Computed properties of Mn2Al5Cd7 (C2)

This crystal was modelled from MnAl6 (Cmcm) by replacing 58.3% of the Al by Cd in an ordered pattern.

How was it computed?
We optimised the atoms and lattice with plane-wave r2SCAN in VASP, keeping the symmetry. For comparison we relaxed it with PBEsol (GPAW) and the machine-learned potential PET-OMat-S.

Computing times, on virtual CPUs of a shared AMD EPYC server
Method | k-points | One run
r2SCAN (VASP) | 6×6×4 | not given
r2SCAN (GPAW) | 6×6×4 | 12 min on 8 CPUs
PBEsol (GPAW) | 6×6×4 | 5.5 min on 8 CPUs
TASK (VASP) | 6×6×4 | not given
PET-OMat-S | n/a | under 1 s on 1 CPU
PBEsol+DMFT (w2dynamics) | 6×6×4 | not given
One run is the wall time to compute the 14-atom cell from scratch, at fixed geometry with those k-points, plus any analysis of its bands, orbitals and charges, which differs between methods. DMFT's k-points and times are for primitive cells, which can have fewer atoms, and one run covers its bands and all the iterations of its loop.

r2SCAN tends to overstate a metal's moments. The formation energy's elemental references include antiferromagnetic fcc Mn. The spins were started parallel, and another order may lie lower.

Where are the atoms?
The crystal is monoclinic (C2). Its primitive cell in POSCAR format:
Mn2Al5Cd7
1.0
4.2632 -3.6541 0.0434
4.2632 3.6541 -0.0434
0 -0.1349 8.6058
Al Cd Mn
5 7 2
Direct
0.1578 0.1578 0
0.836 0.836 0
0.2057 0.2057 0.5
0.284 0.6925 0.5157
0.6925 0.284 0.4843
0.7639 0.7639 0.5
0.6544 0.3698 0.1074
0.3698 0.6544 0.8926
0.4739 0.9319 0.2354
0.5193 0.1087 0.7665
0.9319 0.4739 0.7646
0.1087 0.5193 0.2335
0.9748 0.0272 0.2684
0.0272 0.9748 0.7316

What does the calculation predict?
Property | r2SCAN | PBEsol | PET-OMat-S
Formation energy (eV/atom) | 0.108 | 0.101 | 0.101
Spin moment per atom (μB) | 0.43 | 0.25 | n/a
Volume per atom (Å³) | 19.15 | 17.89 | 19.02
Bulk modulus (GPa) | n/a | n/a | 54

It has no band gap in r2SCAN. Dynamical mean-field theory (PBEsol+DMFT in w2dynamics; U = 6 eV and J = 0.76 eV on Mn d) describes the paramagnet at 600 K. Such results depend on U and J. The paramagnet is a metal whose carriers scatter strongly off the large moments of Mn, so no mass enhancement is given. It has unscreened d moments of up to 2.5 μB.

What is known of its stability?
At 0 K, PET-OMat-S finds no imaginary vibration in a supercell of 56 atoms. In r2SCAN it is unstable against its elements.